ZnMoF6 (C2/m)

The starting structure is a calculated one from the Alexandria database (agm003773075).

How was it computed?
Our DFT code relaxed the cell in r2SCAN+rVV10, with our DFT code's soft PAW datasets, plane waves to 500 eV, Gaussian smearing of 0.02 eV. That geometry also served for the hybrid HSE06+SOC (VASP). A copy was also relaxed with rVV10 (our DFT code).

Computing times, on virtual CPUs of a shared AMD EPYC server
Method | k-points | One run
r2SCAN+rVV10 (our DFT code) | 6×6×5 | 71 s on 1 CPU
r2SCAN+rVV10 (VASP) | 6×6×5 | not given
rVV10 (our DFT code) | 6×6×5 | 41 s on 1 CPU
r2SCAN (our DFT code) | 6×6×5 | 33 s on 1 CPU
HLE17 (VASP) | 6×6×5 | not given
HSE06+SOC (VASP) | 3×3×3 | not given
HSE06 (our DFT code) | 3×3×3 | 48 s on 1 CPU
HSE03 (VASP) | 3×3×3 | not given
One run is the wall time to compute the 8-atom cell from scratch, at fixed geometry with those k-points, plus any analysis of its bands, orbitals and charges, which differs between methods.

Bulk ZnMoF6 was computed with parallel spins. At its relaxed geometry under rVV10, the lower of two antiparallel starts ends within 15 meV per magnetic atom, so the true order is left open.

Where are the atoms?
data_ZnMoF6
_symmetry_space_group_name_H-M 'C2/m'
_symmetry_Int_Tables_number 12
_cell_length_a 5.058
_cell_length_b 8.11
_cell_length_c 5.058
_cell_angle_alpha 90
_cell_angle_beta 102.55
_cell_angle_gamma 90
loop_
_atom_site_label
_atom_site_fract_x
_atom_site_fract_y
_atom_site_fract_z
F1 0.2532 0 0.7431
F2 0.2571 0.1522 0.2545
Zn1 0 0 0
Mo1 0 0.5 0.5

What is known of its stability?
At 0 K, rVV10 finds it unstable, with imaginary vibration at the zone centre (down to 204i cm⁻¹).

What does the calculation predict?
Method | Band gap (eV) | Formation energy (eV/atom) | Spin moment per atom (μB) | Volume per atom (Å³)
r2SCAN+rVV10 | 0.50 | −2.619 | 0.25 | 12.66
HSE06+SOC | 2.24 | n/a | 0.25 | n/a
rVV10 | 0.15 | −2.446 | 0.25 | 13.29

In r2SCAN+rVV10 the valence edge is mainly Mo d and F p; the conduction edge is mainly Mo d. Local-orbital LDA in the program CP2K has no result, as it didn't converge within the allowed steps. PBEsol+DMFT in the program w2dynamics has no result, as its self-consistent loop didn't settle.